Relaxed structures: Cd2Zn3S5

Films of Cd2Zn3S5 with (010) faces were cut to different thicknesses. Each has the bulk's composition, and bare surfaces. Indices refer to the conventional cell of the ordered crystal (Cm). The in-plane lattice was held at the bulk's, and all atoms relaxed.

Cd2Zn3S5 (Cm), relaxed in HSE06:
{"group": "Cm", "cell": {"a": 13.171, "b": 3.947, "c": 9.716, "beta": 119.42}, "sites": [["Cd", "2a", 0.2974, 0.5, 0.1899], ["Cd", "2a", 0.406, 0, 0.6134], ["S", "2a", 0.0097, 0, 0.2565], ["S", "2a", 0.1105, 0.5, 0.6487], ["S", "2a", 0.1829, 0, 0.0236], ["S", "2a", 0.2936, 0.5, 0.4471], ["S", "2a", 0.4, 0, 0.8706], ["Zn", "2a", 0.1019, 0.5, 0.4001], ["Zn", "2a", 0.2, 0, 0.7936], ["Zn", "2a", 0.4981, 0.5, 0.0064]]}

Cd2Zn3S5 (Cm), relaxed in PBEsol:
{"group": "Cm", "cell": {"a": 13.017, "b": 3.896, "c": 9.603, "beta": 119.38}, "sites": [["Cd", "2a", 0.0934, 0.5, 0.3853], ["Cd", "2a", 0.2024, 0, 0.8105], ["S", "2a", 0.1001, 0.5, 0.1282], ["S", "2a", 0.2067, 0, 0.553], ["S", "2a", 0.3181, 0.5, 0.9779], ["S", "2a", 0.389, 0, 0.3515], ["S", "2a", 0.4897, 0.5, 0.7431], ["Zn", "2a", 0.002, 0, 0.9934], ["Zn", "2a", 0.3002, 0.5, 0.2071], ["Zn", "2a", 0.3983, 0, 0.6001]]}

Cd2Zn3S5 (Cm), relaxed in r2SCAN+D3(BJ):
{"group": "Cm", "cell": {"a": 13.055, "b": 3.9, "c": 9.626, "beta": 119.39}, "sites": [["Cd", "2a", 0.0927, 0.5, 0.384], ["Cd", "2a", 0.2025, 0, 0.8111], ["S", "2a", 0.1005, 0.5, 0.1273], ["S", "2a", 0.2066, 0, 0.5531], ["S", "2a", 0.3192, 0.5, 0.9793], ["S", "2a", 0.3887, 0, 0.352], ["S", "2a", 0.4894, 0.5, 0.7427], ["Zn", "2a", 0.0022, 0, 0.993], ["Zn", "2a", 0.3005, 0.5, 0.2075], ["Zn", "2a", 0.3978, 0, 0.6001]]}

The (010) surface of Cd2Zn3S5 (Cm), 3.9 Å film, relaxed in HSE06:
20
Lattice="11.923 0.0023 0 -2.6473 9.3484 0 0 0 14.948" pbc="T T F"
S 8.199 1.402 6.155
S 9.436 4.991 6.375
S 3.999 6.851 6.41
S -1.119 8.977 6.372
S 3.009 3.15 6.458
Cd 5.769 8.456 7.032
Zn 9.712 2.835 7.057
Zn 3.151 0.991 7.19
Zn 4.439 4.767 7.2
Cd -0.878 6.67 7.217
Zn 11.724 0.094 7.748
Cd 6.407 1.996 7.731
Zn 7.789 5.667 7.758
Cd 1.131 3.781 7.916
Zn 2.426 7.508 7.891
S 11.284 2.178 8.538
S 7.647 7.825 8.49
S 4.798 0.316 8.573
S 6.166 4.304 8.576
S 0.914 6.075 8.793

The (010) surface of Cd2Zn3S5 (Cm), 3.9 Å film, relaxed in PBEsol:
20
Lattice="11.7895 0 0 -2.6195 9.2383 0 0 0 14.948" pbc="T T F"
S 8.114 1.383 6.148
S 2.984 3.112 6.429
S 9.32 4.928 6.373
S 3.955 6.766 6.405
S -1.111 8.876 6.357
Zn 9.598 2.798 7.079
Cd 5.705 8.356 7.069
Zn 3.113 0.983 7.193
Zn 4.39 4.706 7.213
Cd -0.874 6.593 7.236
Zn 11.595 0.087 7.735
Cd 6.331 1.973 7.712
Zn 7.698 5.602 7.755
Cd 1.12 3.737 7.879
Zn 2.394 7.417 7.869
S 11.159 2.147 8.543
S 7.569 7.731 8.519
S 4.735 0.309 8.575
S 6.094 4.257 8.591
S 0.909 6.002 8.8

The (010) surface of Cd2Zn3S5 (Cm), 3.9 Å film, relaxed in r2SCAN:
20
Lattice="11.8801 0.0033 0 -2.6371 9.3086 0 0 0 14.948" pbc="T T F"
S 8.179 1.396 6.138
S 9.4 4.964 6.381
S 3.976 6.817 6.418
S -1.113 8.951 6.371
S 3.019 3.132 6.451
Zn 9.668 2.819 7.061
Cd 5.747 8.421 7.056
Zn 3.14 0.989 7.195
Zn 4.422 4.749 7.211
Cd -0.883 6.648 7.244
Zn 11.681 0.096 7.737
Cd 6.376 1.996 7.704
Zn 7.762 5.645 7.753
Cd 1.125 3.765 7.892
Zn 2.41 7.472 7.887
S 11.235 2.164 8.53
S 7.641 7.788 8.497
S 4.778 0.309 8.567
S 6.145 4.299 8.577
S 0.921 6.049 8.81

The (010) surface of Cd2Zn3S5 (Cm), 3.9 Å film, relaxed in r2SCAN+D3(BJ):
20
Lattice="11.8216 0.0032 0 -2.6241 9.2621 0 0 0 14.948" pbc="T T F"
S 8.136 1.385 6.127
S 3.009 3.116 6.426
S 9.344 4.944 6.364
S 3.952 6.788 6.411
S -1.113 8.906 6.354
Zn 9.621 2.806 7.054
Cd 5.728 8.376 7.065
Zn 3.127 0.981 7.187
Zn 4.405 4.726 7.208
Cd -0.876 6.612 7.242
Zn 11.627 0.096 7.74
Cd 6.347 1.983 7.706
Zn 7.725 5.614 7.761
Cd 1.129 3.743 7.883
Zn 2.399 7.436 7.894
S 11.175 2.159 8.537
S 7.607 7.749 8.522
S 4.745 0.312 8.584
S 6.11 4.277 8.594
S 0.913 6.015 8.821

The (010) surface of Cd2Zn3S5 (Cm), 5.8 Å film, relaxed in HSE06:
30
Lattice="11.923 0.0023 0 -2.6473 9.3484 0 0 0 16.896" pbc="T T F"
S 8.055 1.444 6.263
S 2.871 3.187 6.32
S 9.206 5.037 6.416
S 3.927 6.903 6.424
S -1.307 9.079 6.415
Cd -0.917 6.676 6.745
Cd 5.836 8.425 6.748
Zn 3.155 1.012 6.881
Zn 9.7 2.868 6.856
Zn 4.429 4.736 6.866
Zn 0.174 0.014 8.448
S 4.72 0.32 8.448
Cd 6.777 1.841 8.448
S 11.274 2.263 8.448
Cd 1.512 3.64 8.448
S 6.061 4.293 8.448
Zn 8.115 5.523 8.448
S 0.838 6.078 8.448
Zn 2.807 7.368 8.448
S 7.609 7.846 8.448
Zn 3.155 1.012 10.015
Zn 9.7 2.868 10.04
Zn 4.429 4.736 10.03
Cd 5.836 8.425 10.148
Cd -0.917 6.676 10.151
S 9.206 5.037 10.48
S 3.927 6.903 10.472
S -1.307 9.079 10.481
S 8.055 1.444 10.633
S 2.871 3.187 10.576

The (010) surface of Cd2Zn3S5 (Cm), 5.8 Å film, relaxed in PBEsol:
30
Lattice="11.7895 0 0 -2.6195 9.2383 0 0 0 16.896" pbc="T T F"
S 7.961 1.433 6.26
S 2.839 3.147 6.317
S 9.085 4.971 6.42
S 3.865 6.821 6.429
S -1.302 8.987 6.421
Cd -0.928 6.603 6.799
Cd 5.758 8.329 6.804
Zn 3.115 1.005 6.932
Zn 9.583 2.833 6.905
Zn 4.364 4.682 6.915
Zn 0.193 0.009 8.448
S 4.686 0.306 8.448
Cd 6.728 1.814 8.448
S -0.627 2.225 8.448
Cd 1.521 3.582 8.448
S 6.005 4.242 8.448
Zn 8.04 5.445 8.448
S 0.847 5.999 8.448
Zn 2.793 7.276 8.448
S 7.549 7.743 8.448
Zn 3.115 1.005 9.964
Zn 9.583 2.833 9.991
Zn 4.364 4.682 9.981
Cd -0.928 6.603 10.097
Cd 5.758 8.329 10.092
S 9.085 4.971 10.476
S 3.865 6.821 10.467
S -1.302 8.987 10.475
S 7.961 1.433 10.636
S 2.839 3.147 10.579

The (010) surface of Cd2Zn3S5 (Cm), 5.8 Å film, relaxed in r2SCAN:
30
Lattice="11.8801 0.0033 0 -2.6371 9.3086 0 0 0 16.896" pbc="T T F"
S 8.029 1.443 6.256
S 2.878 3.169 6.317
S 9.162 5.008 6.42
S 3.903 6.869 6.43
S -1.304 9.061 6.421
Cd -0.928 6.655 6.768
Cd 5.816 8.387 6.773
Zn 3.141 1.012 6.909
Zn 9.653 2.857 6.881
Zn 4.404 4.72 6.894
Zn 0.183 0.02 8.448
S 4.707 0.308 8.448
Cd 6.762 1.833 8.448
S 11.228 2.25 8.448
Cd 1.519 3.613 8.448
S 6.044 4.285 8.448
Zn 8.094 5.493 8.448
S 0.847 6.05 8.448
Zn 2.803 7.332 8.448
S 7.611 7.806 8.448
Zn 3.141 1.012 9.987
Zn 9.653 2.857 10.015
Zn 4.404 4.72 10.002
Cd -0.928 6.655 10.128
Cd 5.816 8.387 10.123
S 9.162 5.008 10.476
S 3.903 6.869 10.466
S -1.304 9.061 10.475
S 8.029 1.443 10.64
S 2.878 3.169 10.579

The (010) surface of Cd2Zn3S5 (Cm), 5.8 Å film, relaxed in r2SCAN+D3(BJ):
30
Lattice="11.8216 0.0032 0 -2.6241 9.2621 0 0 0 16.896" pbc="T T F"
S 7.981 1.437 6.248
S 2.859 3.154 6.309
S 9.107 4.987 6.414
S 3.876 6.839 6.424
S -1.305 9.019 6.416
Cd -0.918 6.62 6.766
Cd 5.793 8.342 6.771
Zn 3.13 1.005 6.906
Zn 9.606 2.842 6.878
Zn 4.386 4.696 6.891
Zn 0.188 0.02 8.448
S 4.685 0.305 8.448
Cd 6.737 1.821 8.448
S 11.171 2.24 8.448
Cd 1.521 3.587 8.448
S 6.014 4.264 8.448
Zn 8.059 5.463 8.448
S 0.844 6.017 8.448
Zn 2.796 7.294 8.448
S 7.575 7.768 8.448
Zn 3.13 1.005 9.99
Zn 9.606 2.842 10.018
Zn 4.386 4.696 10.005
Cd -0.918 6.62 10.13
Cd 5.793 8.342 10.125
S 9.107 4.987 10.482
S 3.876 6.839 10.472
S -1.305 9.019 10.48
S 7.981 1.437 10.648
S 2.859 3.154 10.587

The (010) surface of Cd2Zn3S5 (Cm), 7.8 Å film, relaxed in HSE06:
40
Lattice="11.923 0.0023 0 -2.6473 9.3484 0 0 0 18.844" pbc="T T F"
S 8.084 1.448 6.171
S 2.924 3.179 6.269
S 9.21 5.026 6.406
S 3.906 6.909 6.402
S -1.325 9.079 6.372
Cd 5.782 8.451 6.83
Zn 9.673 2.866 6.938
Cd -0.966 6.697 6.864
Zn 3.101 1.017 6.952
Zn 4.399 4.766 6.963
Cd 6.674 1.884 8.201
Cd 1.455 3.657 8.247
Zn 0.087 0.025 8.315
Zn 8.054 5.544 8.344
Zn 2.722 7.418 8.328
S 4.664 0.34 8.488
S 11.252 2.269 8.494
S 6.022 4.325 8.526
S 0.804 6.084 8.505
S 7.556 7.851 8.471
S 8.089 1.411 10.339
S 3.967 6.942 10.35
S -1.263 8.998 10.318
S 2.918 3.176 10.373
S 9.302 5.015 10.356
Zn 3.416 0.868 10.5
Zn 10.007 2.745 10.516
Zn 4.725 4.7 10.529
Cd -0.611 6.557 10.642
Cd 6.093 8.333 10.597
Zn 11.684 0.093 11.881
Zn 7.739 5.692 11.892
Zn 2.388 7.539 11.906
Cd 6.319 2.024 11.98
Cd 1.144 3.775 12.014
S 4.572 0.351 12.438
S 11.191 2.236 12.442
S 5.961 4.406 12.472
S 7.562 7.854 12.575
S 0.799 6.121 12.673

The (010) surface of Cd2Zn3S5 (Cm), 7.8 Å film, relaxed in PBEsol:
40
Lattice="11.7895 0 0 -2.6195 9.2383 0 0 0 18.844" pbc="T T F"
S 7.993 1.434 6.18
S 2.898 3.139 6.276
S 9.092 4.962 6.421
S 3.846 6.826 6.42
S -1.321 8.987 6.391
Cd -0.98 6.628 6.937
Cd 5.698 8.357 6.906
Zn 3.056 1.011 7.009
Zn 9.55 2.832 6.993
Zn 4.333 4.712 7.019
Cd 6.609 1.859 8.209
Zn 0.098 0.023 8.331
Cd 1.454 3.602 8.253
Zn 2.702 7.327 8.343
Zn 7.976 5.468 8.358
S 4.619 0.328 8.506
S 11.13 2.236 8.511
S 5.961 4.278 8.542
S 0.807 6.007 8.525
S 7.489 7.75 8.493
S 8.011 1.388 10.319
S 9.204 4.947 10.338
S 3.926 6.855 10.333
S -1.243 8.897 10.302
S 2.904 3.131 10.351
Zn 3.391 0.849 10.486
Zn 9.907 2.707 10.501
Zn 4.683 4.643 10.513
Cd -0.596 6.478 10.635
Cd 6.039 8.221 10.591
Zn 11.538 0.092 11.825
Zn 7.641 5.63 11.835
Cd 6.225 2.009 11.907
Cd 1.113 3.738 11.938
Zn 2.346 7.451 11.851
S 4.507 0.343 12.423
S 11.051 2.207 12.424
S 5.883 4.368 12.453
S 7.483 7.758 12.568
S 0.788 6.053 12.664

The (010) surface of Cd2Zn3S5 (Cm), 7.8 Å film, relaxed in r2SCAN:
40
Lattice="11.8801 0.0033 0 -2.6371 9.3086 0 0 0 18.844" pbc="T T F"
S 8.063 1.444 6.161
S 2.94 3.159 6.268
S 9.167 4.999 6.42
S 3.879 6.874 6.419
S -1.324 9.061 6.384
Cd -0.98 6.679 6.906
Cd 5.754 8.416 6.87
Zn 3.085 1.016 6.98
Zn 9.626 2.853 6.962
Zn 4.375 4.749 6.994
Cd 6.648 1.88 8.188
Cd 1.46 3.632 8.241
Zn 0.091 0.03 8.323
Zn 2.713 7.381 8.34
Zn 8.033 5.515 8.355
S 4.647 0.329 8.492
S 11.207 2.258 8.496
S 6.004 4.321 8.535
S 0.808 6.055 8.523
S 7.552 7.812 8.483
S 8.067 1.402 10.321
S 3.948 6.911 10.348
S -1.255 8.973 10.309
S 2.93 3.156 10.361
S 9.268 4.985 10.352
Zn 3.412 0.859 10.489
Zn 9.972 2.728 10.504
Zn 4.713 4.686 10.521
Cd 6.082 8.288 10.603
Cd -0.61 6.532 10.656
Zn 11.634 0.097 11.85
Cd 6.279 2.027 11.938
Zn 7.707 5.672 11.864
Zn 2.367 7.506 11.882
Cd 1.132 3.76 11.974
S 4.546 0.343 12.424
S 11.138 2.222 12.425
S 5.934 4.408 12.46
S 7.562 7.815 12.576
S 0.805 6.097 12.683

The (010) surface of Cd2Zn3S5 (Cm), 7.8 Å film, relaxed in r2SCAN+D3(BJ):
40
Lattice="11.8216 0.0032 0 -2.6241 9.2621 0 0 0 18.844" pbc="T T F"
S 8.02 1.436 6.153
S 2.928 3.143 6.258
S 9.114 4.978 6.415
S 3.852 6.844 6.417
S -1.326 9.017 6.38
Cd -0.972 6.645 6.917
Cd 5.729 8.372 6.88
Zn 3.071 1.009 6.982
Zn 9.577 2.84 6.963
Zn 4.357 4.727 6.997
Cd 6.617 1.869 8.182
Cd 1.458 3.61 8.234
Zn 0.093 0.03 8.324
Zn 2.704 7.344 8.344
Zn 7.998 5.486 8.357
S 4.623 0.327 8.497
S 11.151 2.249 8.499
S 5.974 4.3 8.541
S 0.804 6.023 8.535
S 7.515 7.773 8.495
S 8.027 1.393 10.309
S 2.916 3.14 10.349
S 9.222 4.959 10.347
S 3.928 6.879 10.345
S -1.249 8.93 10.303
Zn 3.399 0.853 10.487
Zn 9.927 2.714 10.5
Zn 4.691 4.663 10.52
Cd 6.057 8.243 10.61
Cd -0.606 6.499 10.662
Zn 11.58 0.098 11.847
Cd 6.251 2.016 11.927
Zn 7.67 5.641 11.862
Zn 2.354 7.469 11.881
Cd 1.13 3.74 11.964
S 4.515 0.346 12.429
S 11.075 2.215 12.427
S 5.897 4.387 12.464
S 7.527 7.776 12.586
S 0.797 6.066 12.691
